Relaxed structures: In4Ga4P7As

One point defect at a time was put into In4Ga4P7As: P vacancy (site 3 of 7); Ga vacancy (site 1 of 4); In vacancy (site 1 of 4). The perfect cell has 32 atoms. Its lattice was held, and the atoms relaxed.

In4Ga4P7As (P1), relaxed in PBEsol:
32
Lattice="6.686 2.0099 0.0007 0 8.0398 0 -2.4205 -4.0199 13.71" pbc="T T T"
P 0.507 2.01 1.221
P 0.507 6.03 1.221
In 3.007 2.01 1.696
In 3.007 6.029 1.696
P 3.749 4.02 2.988
P 3.749 8.04 2.988
Ga 6.067 4.02 3.351
Ga 6.067 8.04 3.351
As -0.081 0 4.699
As -0.081 4.02 4.699
In 2.497 0 5.148
In 2.497 4.02 5.148
P 3.165 2.01 6.475
P 3.165 6.03 6.475
Ga -1.224 0 6.93
Ga -1.224 4.02 6.93
P -0.692 -2.01 8.169
P -0.692 2.01 8.169
In 1.819 2.01 8.584
In 1.819 6.03 8.584
P 2.548 0 9.883
P 2.548 4.02 9.883
Ga 4.864 0 10.302
Ga 4.864 4.02 10.302
P -1.305 0 11.55
P -1.305 4.02 11.55
In 1.205 0 11.994
In 1.205 4.019 11.994
P 1.931 -2.01 13.294
P 1.931 2.01 13.294
Ga 4.252 2.01 13.684
Ga 4.252 6.03 13.684

A neutral P vacancy (site 3 of 7) in In4Ga4P7As (P1), 32-atom cell, relaxed in PBEsol:
31
Lattice="6.686 2.0099 0.0007 0 8.0398 0 -2.4205 -4.0199 13.71" pbc="T T T"
P 0.468 2.02 1.241
P 0.478 6.024 1.223
In 3.007 6.027 1.675
In 2.948 2.026 1.883
P 3.66 7.984 3.131
P 3.665 4.095 3.169
Ga 6.02 3.994 3.366
Ga 5.999 8.063 3.355
As -0.043 -0.012 4.7
As -0.063 4.027 4.66
In 2.521 -0.256 5.443
In 2.511 4.272 5.475
P 3.12 2.006 6.445
Ga 5.416 2.004 6.865
Ga -0.899 4.024 6.956
In 2.028 6.016 7.988
P -0.636 -1.982 8.131
P -0.683 1.988 8.166
In 1.889 2.007 8.628
P 2.547 -0.148 9.738
P 2.519 4.154 9.769
Ga 4.854 -0.018 10.271
Ga 4.818 4.038 10.283
P -1.327 -0.004 11.511
P -1.319 4.024 11.551
In 1.212 -0.069 11.914
In 1.211 4.086 11.953
P 1.904 1.998 13.211
P 1.87 -1.996 13.402
Ga 4.218 -2.008 13.694
Ga 4.224 2.011 13.664

A neutral Ga vacancy (site 1 of 4) in In4Ga4P7As (P1), 32-atom cell, relaxed in PBEsol:
31
Lattice="6.686 2.0099 0.0007 0 8.0398 0 -2.4205 -4.0199 13.71" pbc="T T T"
Ga 0.028 8.001 0.015
Ga 0.087 4.094 0.056
P 0.555 2 1.244
P 0.524 6.08 1.345
In 3.074 1.895 1.806
In 3.051 6.161 1.779
P 3.709 4.035 2.975
P 4.214 8.037 3.123
Ga 6.027 4.012 3.338
As -0.197 -0.105 4.56
As -0.226 4.092 4.608
In 2.453 -0.03 4.977
In 2.37 4.035 5.117
P 3.093 1.982 6.403
P 3.1 6.046 6.442
Ga 5.42 2.003 6.85
Ga 5.416 6.012 6.876
P -0.744 -2.012 8.136
P -0.731 1.995 8.137
In 1.791 1.992 8.559
In 1.771 6.038 8.575
P 2.531 -0.001 9.902
P 2.537 4.014 9.861
Ga 4.859 0.002 10.305
Ga 4.862 4.018 10.3
P -1.293 4.018 11.549
P -1.291 0.009 11.563
In 1.224 4.012 12.012
In 1.218 0.015 12.061
P 1.955 -2.021 13.338
P 2.001 2.029 13.353

A neutral In vacancy (site 1 of 4) in In4Ga4P7As (P1), 32-atom cell, relaxed in PBEsol:
31
Lattice="6.686 2.0099 0.0007 0 8.0398 0 -2.4205 -4.0199 13.71" pbc="T T T"
Ga 0.056 0.018 0.025
Ga -0.011 4.147 0.141
P 4.219 6.329 0.254
P 0.569 2.046 1.243
P 0.773 6.107 1.261
In 3.106 1.932 1.754
P 3.769 7.513 2.383
P 3.708 4.165 2.805
Ga 6.046 7.934 3.167
Ga 5.99 4.007 3.296
As -0.169 -0.09 4.574
As -0.073 3.992 4.67
In 2.468 -0.235 4.868
In 2.548 3.98 5.029
P 3.152 1.852 6.274
P 3.134 5.977 6.493
Ga 5.442 1.965 6.876
Ga 5.46 6.026 6.902
P -0.705 1.984 8.133
P -0.72 -2.005 8.196
In 1.845 1.98 8.485
In 1.797 6.103 8.694
P 2.534 3.993 9.899
P 2.485 0.113 10.071
Ga -1.816 2.045 10.309
Ga 4.851 0.049 10.366
P -1.268 4.054 11.568
P -1.367 0.074 11.651
In 1.248 4.044 12.111
In 1.127 0.239 12.311
P 1.989 -1.901 13.305
